Crystal record: Ge9C7 (P3m1)

The starting structure is that of Ge (P6_3/mmc), with 7/16 of the Ge replaced by C in one ordered arrangement.

How was it computed?
We optimised the atoms and lattice with plane-wave r2SCAN+rVV10 in VASP, keeping the symmetry. We then ran the hybrid HSE06 (VASP) on the result.

Computing times, on virtual CPUs of a shared Intel Xeon server
Method | k-points | One run
r2SCAN+rVV10 (VASP) | 13×13×1 | 3.6 min on 16 CPUs
TM (VASP) | 13×13×1 | 4.2 min on 4 CPUs
HSE06 (VASP) | 12×12×1 | 1.7 h on 16 CPUs
One run is the wall time to compute the 16-atom cell from scratch, at fixed geometry with those k-points, plus any analysis of its bands, orbitals and charges, which differs between methods. HSE06 (VASP) takes its exact exchange from every second k-point along each axis.

A machine-learned potential finds that this structure, once disturbed, distorts and gains at least 22 meV per atom. The formation energy's elemental references include diamond-cubic C. HSE06 tends to make a metal's bands too wide and its moments too large, so a GGA is often nearer to measurement. The density of states is a broadened average over interpolated bands, and can be 20% or more from the value at the Fermi level itself.

Where are the atoms?
The crystal is trigonal (P3m1). Its primitive cell in POSCAR format:
Ge9C7
1.0
2.9324 0 0
-1.4662 2.5396 0
0 0 29.3627
C Ge
7 9
Direct
0 0 0.186
0 0 0.7263
0 0 0.7777
0 0 0.8891
0 0 0.6142
0.3333 0.6667 0.7083
0.6667 0.3333 0.8725
0 0 0.2526
0 0 0.547
0 0 0.9595
0.3333 0.6667 0.1583
0.6667 0.3333 0.3509
0.6667 0.3333 0.44
0.3333 0.6667 0.072
0.6667 0.3333 0.805
0.3333 0.6667 0.6407

What does the calculation predict?
Formation energy (eV/atom): r2SCAN+rVV10 gives 0.765
Volume per atom (Å³): r2SCAN+rVV10 gives 13.67
Density of states within 0.4 eV of E_F (states/eV per atom): r2SCAN+rVV10 gives 0.23, HSE06 gives 0.18

It has no band gap in r2SCAN+rVV10, and the states at the Fermi level are mainly Ge p and C p. It has none in HSE06 either.

What is known of its stability?
In r2SCAN+rVV10 it is unstable against its elements.